Relaxed structures from a DFT study of Sb on Zr's site in ZrO2 (P42/nmc)

They can include metastable forms and reference structures, such as a clean host or a free molecule. Learned potentials proposed many of the starting structures, and made any amorphous part.

A periodic cell (O40SbZr19, charge +1), relaxed in r2SCAN:
60
Lattice="3.6008 7.2017 -5.2272 3.6008 7.2017 5.2272 7.2017 -3.6008 -5.2272" pbc="T T T"
O 9.94 2.802 -8.084
O 8.08 4.481 -7.566
Zr 6.296 4.501 -6.51
Zr 9.908 4.48 -6.534
O 6.24 2.701 -5.464
O 9.964 2.702 -5.464
O 6.294 6.309 -5.52
O 13.474 9.933 -5.475
O 9.965 6.258 -5.446
O 8.069 0.92 -4.987
O 4.445 4.514 -4.978
O 8.133 4.48 -4.987
O 8.118 8.079 -4.907
O 11.747 8.094 -4.943
Zr 8.141 -0.863 -3.911
Zr 8.104 2.7 -3.891
Zr 4.502 2.754 -3.894
Zr 4.518 6.302 -3.929
Zr 8.066 6.263 -3.911
Zr 11.658 6.327 -3.872
Zr 8.089 9.904 -3.929
Zr 11.704 9.902 -3.914
O 6.295 6.037 -2.964
O 6.311 10.166 -2.963
O 2.686 2.646 -2.908
O 9.908 2.628 -2.872
O 6.298 2.773 -2.872
O 9.867 9.802 -2.855
O 6.354 -1.033 -2.837
O 9.853 6.437 -2.836
O 4.447 4.446 -2.354
O 8.16 11.759 -2.354
O 4.559 0.874 -2.311
O 8.038 0.939 -2.347
O 8.17 4.465 -2.347
O 4.739 8.098 -2.256
O 7.869 8.105 -2.254
O 11.73 8.125 -2.339
Zr 2.702 0.9 -1.352
Zr 6.31 4.451 -1.365
Zr 6.298 11.755 -1.365
Zr 2.711 4.503 -1.281
Zr 9.905 8.125 -1.308
Zr 6.311 0.871 -1.231
Zr 9.898 4.532 -1.232
Sb 6.302 8.101 -1.047
O 2.709 2.693 -0.293
O 6.295 6.3 -0.343
O 6.302 9.904 -0.342
O 6.333 2.672 -0.248
O 9.84 6.347 -0.218
O 4.554 4.487 0.248
O 0.883 0.924 0.318
O 8.056 4.51 0.284
O 4.641 8.099 0.316
O 7.955 8.104 0.319
Zr 4.503 6.248 1.333
Zr 8.15 6.275 1.357
O 6.318 6.355 2.318
O 4.446 8.128 2.913

A periodic cell (O40SbZr19, charge -1), relaxed in r2SCAN:
60
Lattice="3.6008 7.2017 -5.2272 3.6008 7.2017 5.2272 7.2017 -3.6008 -5.2272" pbc="T T T"
O 9.881 2.617 -8.111
O 8.14 4.542 -7.574
Zr 6.324 4.522 -6.512
Zr 9.904 4.516 -6.502
O 6.358 2.701 -5.509
O 9.866 2.713 -5.505
O 6.349 6.33 -5.485
O 9.846 6.326 -5.514
O 13.545 9.87 -5.487
O 8.103 8.135 -4.993
O 8.114 0.9 -4.939
O 4.619 4.512 -4.934
O 8.091 4.512 -4.945
O 11.602 8.127 -4.944
Zr 8.097 -0.92 -3.93
Zr 4.475 2.712 -3.91
Zr 8.093 2.706 -3.918
Zr 4.478 6.311 -3.921
Zr 8.116 6.332 -3.932
Zr 11.72 6.327 -3.91
Zr 8.118 9.91 -3.922
Zr 11.699 9.914 -3.916
O 6.303 -0.79 -2.896
O 6.294 2.702 -2.888
O 9.904 2.725 -2.887
O 9.914 6.204 -2.896
O 6.298 6.258 -2.886
O 6.306 9.992 -2.892
O 9.921 9.998 -2.883
O 2.688 2.707 -2.838
O 4.388 8.111 -2.451
O 8.221 8.105 -2.454
O 4.483 0.937 -2.356
O 8.108 0.956 -2.322
O 4.49 4.482 -2.322
O 8.096 4.48 -2.329
O 11.673 8.072 -2.341
O 8.116 11.754 -2.318
Zr 2.707 0.907 -1.301
Zr 6.288 0.928 -1.322
Zr 2.689 4.499 -1.281
Zr 6.297 4.508 -1.327
Zr 9.916 4.488 -1.323
Sb 6.307 8.089 -1.318
Zr 9.908 8.101 -1.278
Zr 6.308 11.704 -1.329
O 2.672 2.69 -0.256
O 6.268 2.746 -0.262
O 9.946 6.292 -0.284
O 6.306 6.205 -0.16
O 6.308 10.03 -0.146
O 0.904 0.887 0.236
O 4.405 4.511 0.291
O 8.188 4.489 0.274
O 4.42 8.117 0.287
O 8.187 8.107 0.282
Zr 4.52 6.308 1.327
Zr 8.102 6.295 1.316
O 6.324 6.305 2.383
O 4.525 8.069 2.88

A periodic cell (O40SbZr19, atomic moments summing to 0.9 μB), relaxed in r2SCAN:
60
Lattice="3.6008 7.2017 -5.2272 3.6008 7.2017 5.2272 7.2017 -3.6008 -5.2272" pbc="T T T"
O 9.905 2.711 -8.111
O 8.1 4.504 -7.576
Zr 6.306 4.503 -6.535
Zr 9.893 4.496 -6.517
O 6.32 2.713 -5.498
O 9.89 2.685 -5.497
O 6.313 6.295 -5.504
O 9.892 6.312 -5.497
O 13.51 9.905 -5.496
O 8.08 0.898 -4.963
O 4.496 4.494 -4.966
O 8.128 4.499 -4.963
O 8.089 8.105 -4.962
O 11.713 8.1 -4.96
Zr 8.105 -0.902 -3.931
Zr 4.502 2.703 -3.913
Zr 8.103 2.698 -3.921
Zr 4.497 6.291 -3.933
Zr 8.102 6.298 -3.931
Zr 11.693 6.305 -3.911
Zr 8.108 9.908 -3.933
Zr 11.704 9.9 -3.923
O 6.312 -0.912 -2.879
O 2.694 2.676 -2.884
O 6.302 2.728 -2.883
O 9.905 2.67 -2.882
O 6.301 6.213 -2.907
O 9.896 6.311 -2.878
O 9.903 9.888 -2.884
O 6.305 9.986 -2.906
O 4.505 8.099 -2.374
O 8.103 8.103 -2.372
O 4.513 0.907 -2.342
O 8.087 0.92 -2.346
O 4.484 4.479 -2.347
O 8.122 4.481 -2.347
O 11.71 8.097 -2.349
O 8.123 11.722 -2.347
Zr 2.703 0.9 -1.314
Zr 6.301 0.899 -1.304
Zr 2.701 4.497 -1.308
Zr 6.306 4.485 -1.335
Zr 9.907 4.5 -1.304
Sb 6.304 8.101 -1.296
Zr 9.916 8.104 -1.29
Zr 6.301 11.716 -1.334
O 2.696 2.704 -0.277
O 6.302 2.695 -0.269
O 9.919 6.288 -0.269
O 6.306 6.293 -0.246
O 6.303 9.908 -0.245
O 0.918 0.893 0.264
O 4.509 4.505 0.261
O 8.096 4.499 0.268
O 4.435 8.101 0.284
O 8.171 8.099 0.285
Zr 4.504 6.295 1.314
Zr 8.116 6.293 1.316
O 6.311 6.322 2.344
O 4.494 8.093 2.885

A periodic cell (O40SbZr19, charge +1), relaxed in r2SCAN:
60
Lattice="3.6008 7.2017 -5.2272 3.6008 7.2017 5.2272 7.2017 -3.6008 -5.2272" pbc="T T T"
O 9.933 2.787 -8.104
O 8.077 4.467 -7.581
Zr 6.293 4.496 -6.562
Zr 9.886 4.483 -6.506
O 6.302 2.737 -5.479
O 9.911 2.664 -5.48
O 6.292 6.273 -5.523
O 9.912 6.309 -5.47
O 13.473 9.931 -5.491
O 8.039 0.903 -4.983
O 4.401 4.477 -4.991
O 8.168 4.496 -4.983
O 11.789 8.075 -4.967
O 8.076 8.101 -4.926
Zr 8.107 -0.886 -3.933
Zr 4.514 2.703 -3.913
Zr 8.103 2.699 -3.923
Zr 4.507 6.267 -3.944
Zr 8.097 6.284 -3.93
Zr 11.667 6.302 -3.899
Zr 8.099 9.933 -3.944
Zr 11.702 9.901 -3.923
O 6.332 -1.012 -2.853
O 9.902 2.631 -2.868
O 2.698 2.666 -2.917
O 6.305 2.765 -2.867
O 6.303 6.19 -2.922
O 9.875 6.413 -2.854
O 9.874 9.81 -2.876
O 6.301 10.005 -2.921
O 8.06 0.905 -2.365
O 4.483 4.49 -2.374
O 8.149 4.491 -2.365
O 11.733 8.134 -2.353
O 8.125 11.709 -2.374
O 4.535 0.883 -2.325
O 4.644 8.096 -2.282
O 7.96 8.103 -2.282
Zr 2.703 0.899 -1.314
Zr 6.307 0.887 -1.275
Zr 2.714 4.505 -1.333
Zr 6.32 4.475 -1.347
Zr 9.902 4.512 -1.275
Sb 6.303 8.101 -1.274
Zr 9.92 8.117 -1.278
Zr 6.29 11.729 -1.349
O 2.718 2.725 -0.294
O 6.339 2.67 -0.264
O 6.309 6.409 -0.336
O 6.302 9.792 -0.335
O 9.902 6.29 -0.244
O 4.604 4.52 0.235
O 0.931 0.897 0.3
O 8.019 4.526 0.262
O 4.453 8.099 0.293
O 8.161 8.102 0.295
Zr 4.49 6.293 1.313
Zr 8.139 6.3 1.327
O 6.308 6.333 2.308
O 4.471 8.116 2.9

A periodic cell (O96SbZr47, charge +1), relaxed in r2SCAN:
144
Lattice="0 -7.2017 10.4544 7.2017 -10.8025 0 7.2017 10.8025 0" pbc="T T T"
O 8.107 -6.289 0.236
O 4.498 -2.718 0.236
O 4.497 4.514 0.237
O 8.105 8.085 0.236
O 4.511 -6.314 0.261
O 8.09 -2.693 0.269
O 11.718 -2.692 0.269
O 0.907 0.899 0.297
O 4.497 0.902 0.298
O 8.092 0.899 0.26
O 11.713 0.899 0.26
O 8.09 4.487 0.262
Zr 8.138 -8.075 1.277
Zr 4.517 -4.508 1.29
Zr 8.089 -4.498 1.288
Zr 11.718 -4.499 1.287
Zr 0.938 -0.93 1.277
Zr 4.466 -0.928 1.276
Zr 8.076 -0.895 1.301
Zr 11.73 -0.896 1.301
Zr 4.463 2.729 1.279
Zr 8.076 2.69 1.305
Zr 11.729 2.69 1.304
Zr 8.087 6.295 1.289
O 9.901 -7.842 2.245
O 2.702 -1.164 2.243
O 6.36 -8.205 2.346
O 2.701 -4.537 2.326
O 6.303 -4.502 2.334
O 9.903 -4.469 2.327
O 9.903 -0.871 2.317
O 6.245 -0.799 2.348
O 13.562 -0.798 2.347
O 6.243 2.596 2.346
O 9.903 2.671 2.319
O 6.301 6.3 2.336
O 4.528 -6.362 2.872
O 8.07 -6.244 2.871
O 0.866 -2.765 2.865
O 4.535 -2.762 2.865
O 8.077 -2.642 2.875
O 11.728 -2.642 2.875
O 8.087 0.899 2.881
O 11.719 0.9 2.881
O 8.077 4.44 2.872
O 4.535 4.56 2.872
O 8.336 -9.903 2.957
O 4.266 0.897 2.958
Zr 2.701 -2.772 3.846
Zr 6.322 -9.903 3.894
Zr 2.701 -6.345 3.89
Zr 6.314 -6.302 3.929
Zr 9.903 -6.233 3.851
Zr 6.29 -2.702 3.926
Zr 9.903 -2.661 3.89
Zr 13.515 -2.702 3.926
Zr 6.282 0.896 3.893
Zr 9.903 0.898 3.882
Zr 6.291 4.498 3.928
Sb 2.7 0.9 4.169
O 9.905 -8.081 4.865
O 2.702 -4.568 4.925
O 9.901 -4.435 4.933
O 2.696 -0.923 4.861
O 9.905 2.674 4.947
O 6.399 -11.685 4.959
O 6.399 -8.121 4.962
O 6.302 -4.501 4.952
O 13.503 -4.503 4.953
O 6.204 -0.883 4.962
O 9.902 -0.878 4.953
O 6.204 2.678 4.959
O 4.571 -9.903 5.457
O 8.274 -9.901 5.535
O 4.535 -6.334 5.485
O 8.149 -6.277 5.491
O 11.656 -6.278 5.492
O 0.945 -2.729 5.483
O 4.454 -2.727 5.482
O 8.067 -2.67 5.484
O 11.736 -2.671 5.483
O 4.327 0.899 5.535
O 8.034 0.9 5.457
O 8.07 4.467 5.485
Zr 8.08 -11.754 6.547
Zr 4.502 -8.12 6.528
Zr 0.902 -4.528 6.519
Zr 4.501 -4.526 6.519
Zr 8.105 -4.475 6.522
Zr 11.699 -4.475 6.523
Zr 4.521 -0.954 6.548
Zr 8.104 -0.883 6.527
Zr 11.703 -0.884 6.527
Zr 8.101 2.681 6.528
Zr 11.725 -8.054 6.555
Zr 8.085 -8.05 6.555
O 9.901 -11.733 7.53
O 2.701 -8.106 7.538
O 9.905 -8.082 7.537
O 2.701 -4.499 7.54
O 6.293 -11.709 7.571
O 6.296 -8.1 7.573
O 6.304 -4.499 7.559
O 9.902 -4.512 7.558
O 13.501 -4.501 7.559
O 6.309 -0.908 7.57
O 9.903 -0.888 7.551
O 6.31 2.701 7.574
O 8.094 -13.495 8.087
O 4.502 -9.904 8.083
O 8.095 -9.904 8.114
O 0.902 -6.301 8.109
O 4.5 -6.3 8.109
O 8.094 -6.316 8.105
O 11.71 -6.317 8.104
O 4.51 -2.691 8.088
O 8.113 -2.705 8.096
O 11.692 -2.704 8.097
O 4.509 0.894 8.113
O 8.102 0.898 8.083
Zr 6.292 -13.509 9.136
Zr 2.701 -9.922 9.127
Zr 6.304 -9.902 9.143
Zr 9.903 -9.892 9.127
Zr 2.701 -6.3 9.128
Zr 9.902 -6.302 9.14
Zr 2.701 -2.685 9.122
Zr 6.312 -2.708 9.136
Zr 9.902 -2.718 9.148
Zr 6.299 0.9 9.144
Zr 6.297 -6.302 9.155
Zr 13.507 -6.302 9.155
O 2.701 -8.103 10.137
O 2.702 -4.502 10.139
O 6.304 -15.3 10.178
O 6.3 -11.707 10.18
O 9.903 -11.69 10.155
O 6.299 -8.107 10.183
O 9.903 -8.101 10.166
O 13.51 -8.108 10.183
O 6.297 -4.498 10.178
O 9.902 -4.509 10.18
O 6.303 -0.905 10.18
O 9.901 -0.914 10.166

A periodic cell (O96SbZr47, charge -1), relaxed in r2SCAN:
144
Lattice="0 -7.2017 10.4544 7.2017 -10.8025 0 7.2017 10.8025 0" pbc="T T T"
O 0.91 0.901 0.224
O 4.491 0.904 0.225
O 4.499 -6.296 0.269
O 8.091 -6.302 0.273
O 4.505 -2.696 0.269
O 8.104 -2.702 0.28
O 11.699 -2.702 0.28
O 8.104 0.901 0.277
O 11.699 0.901 0.277
O 4.511 4.502 0.273
O 8.102 4.507 0.268
O 8.097 8.107 0.268
Zr 8.09 -8.116 1.302
Zr 4.5 -4.491 1.309
Zr 8.106 -4.507 1.319
Zr 11.698 -4.506 1.319
Zr 0.885 -0.885 1.3
Zr 4.514 -0.883 1.3
Zr 8.109 -0.905 1.312
Zr 11.694 -0.904 1.312
Zr 4.513 2.69 1.302
Zr 8.105 2.71 1.305
Zr 11.699 2.71 1.304
Zr 8.102 6.311 1.308
O 6.285 -8.039 2.333
O 9.902 -8.025 2.315
O 2.699 -4.492 2.331
O 6.299 -4.497 2.337
O 9.902 -4.501 2.349
O 2.7 -0.955 2.316
O 6.318 -0.96 2.334
O 13.485 -0.958 2.334
O 9.902 2.702 2.34
O 6.317 2.761 2.333
O 6.303 6.305 2.336
O 9.902 -0.899 2.357
O 7.993 -9.901 2.777
O 4.608 0.899 2.778
O 4.486 -6.279 2.883
O 8.099 -6.281 2.897
O 0.898 -2.711 2.891
O 4.501 -2.713 2.892
O 8.116 -2.72 2.896
O 11.688 -2.72 2.895
O 8.098 0.901 2.884
O 11.706 0.902 2.884
O 4.504 4.521 2.897
O 8.116 4.522 2.883
Zr 6.294 -9.9 3.929
Zr 2.7 -6.289 3.92
Zr 6.295 -6.297 3.918
Zr 9.902 -6.309 3.917
Zr 2.7 -2.695 3.913
Zr 6.303 -2.7 3.919
Zr 9.902 -2.715 3.932
Zr 13.501 -2.7 3.92
Sb 2.701 0.89 3.91
Zr 6.308 0.9 3.929
Zr 9.902 0.898 3.925
Zr 6.308 4.505 3.919
O 6.264 -11.702 4.948
O 6.261 -8.099 4.946
O 6.337 -0.901 4.949
O 6.341 2.702 4.945
O 9.901 2.707 4.943
O 2.699 -4.481 4.956
O 6.298 -4.498 4.953
O 9.903 -4.523 4.97
O 13.507 -4.498 4.951
O 9.903 -0.907 4.955
O 9.903 -7.999 5.077
O 2.701 -0.988 5.06
O 4.474 -9.902 5.505
O 8.013 -9.899 5.526
O 4.488 -6.292 5.492
O 8.038 -6.297 5.509
O 11.769 -6.298 5.509
O 0.844 -2.698 5.506
O 4.555 -2.7 5.506
O 8.113 -2.708 5.508
O 11.692 -2.708 5.508
O 4.588 0.903 5.525
O 8.127 0.9 5.505
O 8.112 4.511 5.492
Zr 8.113 -11.704 6.544
Zr 4.504 -8.095 6.525
Zr 8.118 -8.095 6.543
Zr 11.684 -8.096 6.543
Zr 0.895 -4.495 6.527
Zr 4.506 -4.496 6.527
Zr 8.099 -4.506 6.535
Zr 11.704 -4.507 6.535
Zr 4.489 -0.903 6.543
Zr 8.101 -0.901 6.532
Zr 11.704 -0.901 6.531
Zr 8.097 2.707 6.525
O 6.298 -11.706 7.571
O 9.902 -11.684 7.615
O 2.7 -8.098 7.559
O 6.299 -8.095 7.568
O 9.901 -8.119 7.624
O 2.7 -4.495 7.561
O 6.301 -4.498 7.573
O 9.902 -4.502 7.572
O 13.503 -4.499 7.572
O 6.305 -0.904 7.571
O 9.902 -0.902 7.569
O 6.303 2.707 7.568
O 8.106 -13.498 8.116
O 4.5 -9.9 8.111
O 8.1 -9.903 8.129
O 0.898 -6.298 8.09
O 4.502 -6.298 8.09
O 8.108 -6.303 8.118
O 11.696 -6.304 8.118
O 4.496 -2.695 8.117
O 8.101 -2.701 8.117
O 11.702 -2.701 8.117
O 4.501 0.9 8.128
O 8.102 0.902 8.111
Zr 2.7 -9.895 9.146
Zr 6.298 -9.9 9.147
Zr 2.7 -6.298 9.131
Zr 6.295 -6.302 9.137
Zr 13.509 -6.303 9.136
Zr 6.299 -2.696 9.15
Zr 9.902 -2.696 9.146
Zr 6.303 0.902 9.146
Zr 6.303 -13.499 9.15
Zr 9.901 -9.905 9.165
Zr 9.902 -6.306 9.163
Zr 2.7 -2.698 9.16
O 6.297 -15.308 10.179
O 6.301 -11.699 10.18
O 9.901 -11.709 10.208
O 2.701 -8.097 10.168
O 6.303 -8.096 10.181
O 9.902 -8.101 10.209
O 13.501 -8.096 10.18
O 2.7 -4.501 10.172
O 6.305 -4.504 10.179
O 9.902 -4.497 10.184
O 6.302 -0.896 10.18
O 9.902 -0.894 10.178

A periodic cell (O96SbZr47, atomic moments summing to 0.9 μB), relaxed in r2SCAN:
144
Lattice="0 -7.2017 10.4544 7.2017 -10.8025 0 7.2017 10.8025 0" pbc="T T T"
O 4.503 -6.305 0.269
O 8.1 -6.296 0.262
O 4.502 -2.706 0.262
O 8.1 -2.698 0.274
O 11.705 -2.698 0.274
O 0.903 0.901 0.265
O 4.499 0.9 0.265
O 8.099 0.9 0.272
O 11.706 0.9 0.272
O 4.502 4.506 0.263
O 8.1 4.498 0.269
O 8.102 8.097 0.263
Zr 8.102 -8.095 1.294
Zr 4.502 -4.504 1.303
Zr 8.101 -4.5 1.305
Zr 11.704 -4.5 1.305
Zr 0.9 -0.907 1.294
Zr 4.501 -0.907 1.295
Zr 8.1 -0.899 1.31
Zr 11.705 -0.899 1.31
Zr 4.501 2.708 1.294
Zr 8.1 2.698 1.308
Zr 11.705 2.698 1.307
Zr 8.1 6.299 1.303
O 6.307 -8.106 2.342
O 9.903 -8.028 2.318
O 2.701 -4.498 2.339
O 6.302 -4.501 2.338
O 9.903 -4.505 2.343
O 2.701 -0.974 2.317
O 6.296 -0.895 2.343
O 9.903 -0.899 2.343
O 13.509 -0.894 2.343
O 6.296 2.695 2.342
O 9.902 2.699 2.34
O 6.302 6.301 2.339
O 8.113 -9.901 2.867
O 4.501 -6.303 2.881
O 8.092 -6.287 2.884
O 0.89 -2.715 2.882
O 4.511 -2.716 2.883
O 8.102 -2.699 2.884
O 11.702 -2.7 2.884
O 4.49 0.899 2.867
O 8.102 0.9 2.887
O 11.703 0.9 2.887
O 4.512 4.515 2.884
O 8.103 4.499 2.88
Zr 6.295 -9.902 3.935
Zr 2.701 -6.302 3.918
Zr 6.298 -6.299 3.919
Zr 9.903 -6.294 3.9
Zr 2.701 -2.708 3.897
Zr 6.305 -2.703 3.919
Zr 9.902 -2.7 3.921
Zr 13.501 -2.703 3.918
Sb 2.701 0.902 3.929
Zr 6.309 0.9 3.935
Zr 9.903 0.9 3.919
Zr 6.306 4.503 3.918
O 2.701 -4.5 4.947
O 6.287 -11.711 4.955
O 6.289 -8.094 4.955
O 9.905 -8.108 4.973
O 6.302 -4.502 4.956
O 9.903 -4.502 4.952
O 13.504 -4.502 4.956
O 2.699 -0.894 4.971
O 6.314 -0.908 4.955
O 9.902 -0.9 4.956
O 6.316 2.708 4.955
O 9.903 2.7 4.953
O 4.505 -9.902 5.495
O 8.042 -9.902 5.516
O 4.495 -6.297 5.495
O 8.105 -6.308 5.497
O 11.701 -6.307 5.497
O 0.902 -2.695 5.493
O 4.498 -2.695 5.493
O 8.107 -2.705 5.499
O 11.698 -2.705 5.499
O 4.561 0.9 5.516
O 8.099 0.9 5.494
O 8.108 4.505 5.495
Zr 8.094 -11.705 6.543
Zr 4.499 -8.099 6.529
Zr 8.094 -8.101 6.545
Zr 11.71 -8.101 6.545
Zr 0.901 -4.497 6.528
Zr 4.5 -4.497 6.529
Zr 8.103 -4.506 6.532
Zr 11.701 -4.506 6.532
Zr 4.509 -0.903 6.543
Zr 8.105 -0.903 6.531
Zr 11.7 -0.903 6.531
Zr 8.104 2.703 6.529
O 6.295 -11.705 7.574
O 9.902 -11.7 7.57
O 2.701 -8.1 7.563
O 6.296 -8.099 7.574
O 9.903 -8.104 7.572
O 2.701 -4.496 7.561
O 6.302 -4.501 7.566
O 9.903 -4.507 7.568
O 13.504 -4.501 7.566
O 6.308 -0.903 7.573
O 9.903 -0.903 7.567
O 6.309 2.703 7.574
O 8.1 -13.5 8.107
O 4.5 -9.902 8.107
O 8.101 -9.903 8.12
O 0.901 -6.299 8.106
O 4.5 -6.299 8.106
O 8.1 -6.305 8.114
O 11.706 -6.305 8.114
O 4.504 -2.698 8.107
O 8.104 -2.704 8.11
O 11.701 -2.703 8.11
O 4.503 0.9 8.12
O 8.103 0.9 8.107
Zr 6.299 -13.503 9.145
Zr 2.701 -9.906 9.141
Zr 6.298 -9.903 9.147
Zr 2.701 -6.3 9.141
Zr 6.297 -6.301 9.148
Zr 9.903 -6.304 9.148
Zr 13.509 -6.301 9.148
Zr 2.702 -2.694 9.141
Zr 6.304 -2.7 9.145
Zr 9.903 -2.704 9.147
Zr 6.306 0.899 9.148
Zr 9.903 -9.9 9.152
O 6.303 -15.303 10.181
O 6.301 -11.703 10.184
O 9.902 -11.701 10.185
O 2.701 -8.102 10.17
O 6.3 -8.103 10.184
O 9.903 -8.101 10.187
O 13.507 -8.103 10.184
O 2.701 -4.499 10.169
O 6.299 -4.5 10.181
O 9.902 -4.504 10.182
O 6.303 -0.901 10.184
O 9.903 -0.903 10.18

A periodic cell (O40SbZr19, charge +1), relaxed in HSE06:
60
Lattice="3.6008 7.2017 -5.2272 3.6008 7.2017 5.2272 7.2017 -3.6008 -5.2272" pbc="T T T"
O 9.941 2.808 -8.098
O 8.075 4.481 -7.553
Zr 6.296 4.497 -6.508
Zr 9.899 4.48 -6.541
O 6.237 2.694 -5.48
O 9.967 2.705 -5.48
O 6.293 6.31 -5.536
O 9.968 6.255 -5.456
O 13.472 9.932 -5.49
O 8.069 0.925 -4.973
O 4.443 4.512 -4.97
O 8.134 4.479 -4.973
O 8.119 8.077 -4.892
O 11.75 8.094 -4.927
Zr 8.142 -0.856 -3.911
Zr 8.103 2.702 -3.888
Zr 4.507 2.758 -3.892
Zr 4.518 6.295 -3.93
Zr 8.063 6.258 -3.908
Zr 11.656 6.332 -3.867
Zr 8.088 9.908 -3.928
Zr 11.706 9.903 -3.913
O 6.293 6.023 -2.986
O 6.311 10.182 -2.985
O 2.688 2.643 -2.924
O 9.908 2.626 -2.886
O 6.298 2.775 -2.885
O 9.867 9.798 -2.871
O 6.357 -1.033 -2.846
O 9.852 6.437 -2.848
O 4.562 0.87 -2.296
O 8.039 0.942 -2.331
O 4.445 4.441 -2.341
O 8.169 4.462 -2.332
O 11.733 8.126 -2.327
O 8.162 11.763 -2.343
O 4.736 8.098 -2.241
O 7.871 8.105 -2.238
Zr 2.702 0.901 -1.355
Zr 6.31 4.448 -1.372
Zr 6.299 11.758 -1.371
Zr 2.709 4.504 -1.283
Zr 9.91 8.122 -1.316
Zr 6.315 0.872 -1.227
Zr 9.892 4.531 -1.227
Sb 6.304 8.101 -1.048
O 6.293 6.296 -0.358
O 6.303 9.907 -0.358
O 2.71 2.693 -0.308
O 6.334 2.673 -0.261
O 9.837 6.349 -0.229
O 0.882 0.925 0.334
O 4.556 4.49 0.258
O 8.053 4.51 0.3
O 4.644 8.101 0.334
O 7.954 8.104 0.338
Zr 4.5 6.246 1.336
Zr 8.153 6.271 1.361
O 6.318 6.359 2.303
O 4.443 8.131 2.93

A periodic cell (O40SbZr19, net moment 1 μB), relaxed in HSE06:
60
Lattice="3.6008 7.2017 -5.2272 3.6008 7.2017 5.2272 7.2017 -3.6008 -5.2272" pbc="T T T"
O 9.906 2.711 -8.125
O 8.104 4.504 -7.56
Zr 6.306 4.504 -6.538
Zr 9.896 4.495 -6.516
O 6.321 2.713 -5.512
O 9.89 2.684 -5.512
O 6.312 6.295 -5.52
O 9.89 6.312 -5.508
O 13.51 9.901 -5.511
O 8.079 0.899 -4.95
O 4.496 4.492 -4.955
O 8.129 4.499 -4.951
O 8.087 8.107 -4.945
O 11.712 8.099 -4.945
Zr 8.104 -0.903 -3.931
Zr 4.5 2.701 -3.912
Zr 8.104 2.699 -3.921
Zr 4.499 6.29 -3.933
Zr 8.1 6.298 -3.93
Zr 11.692 6.303 -3.91
Zr 8.108 9.911 -3.931
Zr 11.705 9.9 -3.922
O 6.311 -0.912 -2.89
O 2.694 2.676 -2.9
O 6.302 2.73 -2.896
O 9.905 2.669 -2.897
O 6.301 6.208 -2.925
O 9.894 6.313 -2.89
O 9.904 9.89 -2.898
O 6.304 9.992 -2.924
O 4.513 8.1 -2.352
O 8.093 8.102 -2.351
O 4.512 0.906 -2.324
O 8.087 0.92 -2.332
O 4.486 4.478 -2.335
O 8.123 4.479 -2.332
O 11.707 8.097 -2.333
O 8.122 11.722 -2.336
Zr 2.701 0.897 -1.315
Zr 6.302 0.9 -1.303
Zr 2.7 4.496 -1.311
Zr 6.308 4.489 -1.336
Zr 9.908 4.498 -1.303
Sb 6.303 8.099 -1.296
Zr 9.913 8.104 -1.29
Zr 6.302 11.715 -1.336
O 2.697 2.703 -0.292
O 6.301 2.699 -0.284
O 6.304 6.302 -0.267
O 9.919 6.288 -0.282
O 6.303 9.898 -0.268
O 0.918 0.893 0.281
O 4.511 4.506 0.272
O 8.098 4.499 0.282
O 4.43 8.101 0.302
O 8.176 8.1 0.303
Zr 4.506 6.298 1.316
Zr 8.116 6.295 1.314
O 6.312 6.322 2.327
O 4.493 8.093 2.901

A periodic cell (O40SbZr19, charge -1), relaxed in HSE06:
60
Lattice="3.6008 7.2017 -5.2272 3.6008 7.2017 5.2272 7.2017 -3.6008 -5.2272" pbc="T T T"
O 9.883 2.614 -8.127
O 8.141 4.542 -7.56
Zr 6.324 4.524 -6.511
Zr 9.902 4.515 -6.502
O 6.358 2.701 -5.524
O 9.864 2.712 -5.521
O 6.35 6.329 -5.5
O 9.848 6.325 -5.527
O 13.545 9.874 -5.501
O 8.102 8.135 -4.978
O 8.115 0.901 -4.927
O 4.622 4.511 -4.921
O 8.091 4.51 -4.931
O 11.599 8.129 -4.93
Zr 8.095 -0.919 -3.931
Zr 4.474 2.714 -3.907
Zr 8.099 2.707 -3.917
Zr 4.483 6.309 -3.92
Zr 8.115 6.331 -3.933
Zr 11.715 6.328 -3.908
Zr 8.117 9.91 -3.919
Zr 11.703 9.911 -3.916
O 6.3 -0.787 -2.911
O 2.687 2.705 -2.851
O 6.295 2.7 -2.901
O 9.906 2.728 -2.904
O 9.911 6.203 -2.911
O 6.3 6.253 -2.903
O 6.304 9.994 -2.906
O 9.923 10.005 -2.899
O 4.376 8.111 -2.442
O 8.228 8.102 -2.443
O 4.484 0.94 -2.337
O 8.106 0.957 -2.308
O 4.49 4.479 -2.307
O 8.096 4.475 -2.314
O 11.672 8.073 -2.326
O 8.119 11.753 -2.307
Zr 2.704 0.905 -1.301
Zr 6.29 0.927 -1.32
Zr 2.685 4.499 -1.284
Zr 6.3 4.508 -1.328
Zr 9.916 4.487 -1.329
Sb 6.305 8.087 -1.318
Zr 9.908 8.099 -1.28
Zr 6.308 11.71 -1.33
O 2.67 2.69 -0.27
O 6.267 2.747 -0.277
O 9.945 6.289 -0.298
O 6.303 6.193 -0.171
O 6.308 10.047 -0.153
O 0.905 0.887 0.251
O 4.403 4.509 0.304
O 8.195 4.488 0.291
O 4.417 8.118 0.302
O 8.189 8.109 0.299
Zr 4.521 6.31 1.328
Zr 8.101 6.296 1.314
O 6.324 6.307 2.366
O 4.527 8.069 2.893
